Computed properties of Pt4S3Se4Te (Cm)

This crystal was modelled from Mo4S3Se4Te (Cm; itself made from MoS2 by substitution) by replacing Mo by Pt.

The geometry is from r2SCAN+D3(BJ) (VASP, 450 eV cutoff) under symmetry constraints. Values from PBE+D3(BJ) (VASP) follow a separate relaxation.

Computing times, on virtual CPUs of a shared server
Method | k-points | One run
r2SCAN+D3(BJ) (VASP) | 10×6×10 | 3 min on 16 CPUs
PBE+D3(BJ) (VASP) | 10×6×10 | 2.7 min on 8 CPUs
LAK (VASP) | 10×6×10 | 6.1 min on 12 CPUs
One run is the wall time to compute the 12-atom cell from scratch, at fixed geometry with those k-points, plus any analysis of its bands, orbitals and charges, which differs between methods.

An atom moved by 1.5 Å as the cell relaxed, so its bonds may not be those that it was built with. The cell's proportions changed by 33% as it relaxed. The density of states is a broadened average over interpolated bands, and can be 20% or more from the value at the Fermi level itself. The formation energy's elemental references include the S8 molecule.

The crystal is monoclinic, Cm (No. 8), with a = 26.432 Å, b = 3.632 Å, c = 5.205 Å, β = 93.8°. Its sites are S 2a (0.6590, 0, 0.054), 2a (0.2648, 0, 0.936), 2a (0.2313, 0, 0.563); Se 2a (0.8380, 0, 0.444), 2a (0.5351, 0, 0.010), 2a (0.3883, 0, 0.962), 2a (0.1096, 0, 0.537); Pt 2a (0.6731, 0, 0.561), 2a (0.8233, 0, 0.938), 2a (0.0987, 0, 0.032), 2a (0.4042, 0, 0.469); Te 2a (0.9744, 0, 0.493).

Method | Formation energy (eV/atom) | Volume per atom (Å³) | Density of states within 0.4 eV of E_F (states/eV per atom)
r2SCAN+D3(BJ) | n/a | 20.77 | 0.28
PBE+D3(BJ) | −0.274 | 20.38 | 0.32

It has no band gap in r2SCAN+D3(BJ), and the states at the Fermi level are mainly Pt d and Se p. The tight-binding model GFN1-xTB has no result, as its cell changes shape by over a third as it relaxes.